Relaxed structures: Ir2Co

Films of Ir2Co with (100) faces were cut to different thicknesses. Each has the bulk's composition, and bare surfaces. Indices refer to the conventional cell of the ordered crystal (C2/m). On the hexagonal axes of the simpler crystal in which Co and Ir aren't told apart, (100) is of the type {10-12}. The in-plane lattice was held at the bulk's, and all atoms relaxed.

The (100) surface of Ir2Co (C2/m), 4.7 Å film, spin-polarized, relaxed in r2SCAN:
6
Lattice="2.6917 0 0 0 6.2929 0 0 0 16.5248" pbc="T T F"
Ir 0 1.104 6.656
Ir 0 4.959 7.056
Co 1.346 2.948 7.691
Co 1.346 0.851 8.833
Ir 0 5.133 9.469
Ir 0 2.696 9.868

The (100) surface of Ir2Co (C2/m), 4.7 Å film, spin-polarized, relaxed in PBEsol:
6
Lattice="2.679 0 0 0 6.2285 0 0 0 16.5248" pbc="T T F"
Ir 0 1.427 6.656
Ir 0 5.196 7.056
Co 1.34 3.137 7.842
Co 1.34 0.624 8.683
Ir 0 4.793 9.469
Ir 0 2.334 9.869

The (100) surface of Ir2Co (C2/m), 14.0 Å film, spin-polarized, relaxed in r2SCAN:
18
Lattice="2.6917 0 0 0 6.2929 0 0 0 25.827" pbc="T T F"
Ir 0 1.431 6.538
Ir 0 5.176 7.014
Co 1.346 3.115 7.849
Co 1.346 0.604 8.486
Ir 0 4.812 9.504
Ir 0 2.235 10.028
Ir 1.346 0.266 11.108
Ir 1.346 3.966 11.632
Co 0 1.912 12.652
Co 0 5.687 13.175
Ir 1.346 3.633 14.195
Ir 1.346 1.04 14.719
Ir 0 5.364 15.799
Ir 0 2.787 16.323
Co 1.346 0.702 17.341
Co 1.346 4.484 17.978
Ir 0 2.422 18.813
Ir 0 6.168 19.289

The (100) surface of Ir2Co (C2/m), 14.0 Å film, spin-polarized, relaxed in PBEsol:
18
Lattice="2.679 0 0 0 6.2285 0 0 0 25.827" pbc="T T F"
Ir 0 1.48 6.632
Ir 0 5.184 7.052
Co 1.34 3.148 7.917
Co 1.34 0.622 8.55
Ir 0 4.813 9.533
Ir 0 2.24 10.035
Ir 1.34 0.29 11.154
Ir 1.34 3.928 11.64
Co 0 1.905 12.651
Co 0 5.615 13.176
Ir 1.34 3.593 14.187
Ir 1.34 1.002 14.673
Ir 0 5.28 15.792
Ir 0 2.708 16.294
Co 1.34 0.67 17.277
Co 1.34 4.373 17.91
Ir 0 2.336 18.775
Ir 0 6.041 19.195

The (100) surface of Ir2Co (C2/m), 18.6 Å film, spin-polarized, relaxed in r2SCAN:
24
Lattice="2.6917 0 0 0 6.2929 0 0 0 30.4782" pbc="T T F"
Ir 0 1.414 6.518
Ir 0 5.157 6.989
Co 1.346 3.095 7.83
Co 1.346 0.582 8.463
Ir 0 4.788 9.479
Ir 0 2.212 10.007
Ir 1.346 0.245 11.083
Ir 1.346 3.948 11.607
Co 0 1.886 12.631
Co 0 5.665 13.157
Ir 1.346 3.617 14.165
Ir 1.346 1.02 14.692
Ir 0 5.332 15.786
Ir 0 2.734 16.314
Co 1.346 0.687 17.321
Co 1.346 4.465 17.847
Ir 0 2.404 18.872
Ir 0 6.107 19.395
Ir 1.346 4.14 20.471
Ir 1.346 1.563 20.999
Co 0 5.77 22.015
Co 0 3.256 22.648
Ir 1.346 1.194 23.489
Ir 1.346 4.938 23.961

The (100) surface of Ir2Co (C2/m), 18.6 Å film, spin-polarized, relaxed in PBEsol:
24
Lattice="2.679 0 0 0 6.2285 0 0 0 30.4782" pbc="T T F"
Ir 0 1.481 6.633
Ir 0 5.185 7.051
Co 1.34 3.15 7.915
Co 1.34 0.623 8.55
Ir 0 4.818 9.533
Ir 0 2.243 10.035
Ir 1.34 0.292 11.157
Ir 1.34 3.929 11.639
Co 0 1.905 12.656
Co 0 5.612 13.179
Ir 1.34 3.6 14.182
Ir 1.34 1.006 14.681
Ir 0 5.281 15.797
Ir 0 2.686 16.296
Co 1.34 0.674 17.299
Co 1.34 4.382 17.822
Ir 0 2.358 18.839
Ir 0 5.995 19.321
Ir 1.34 4.044 20.443
Ir 1.34 1.469 20.945
Co 0 5.664 21.928
Co 0 3.137 22.563
Ir 1.34 1.102 23.428
Ir 1.34 4.806 23.845
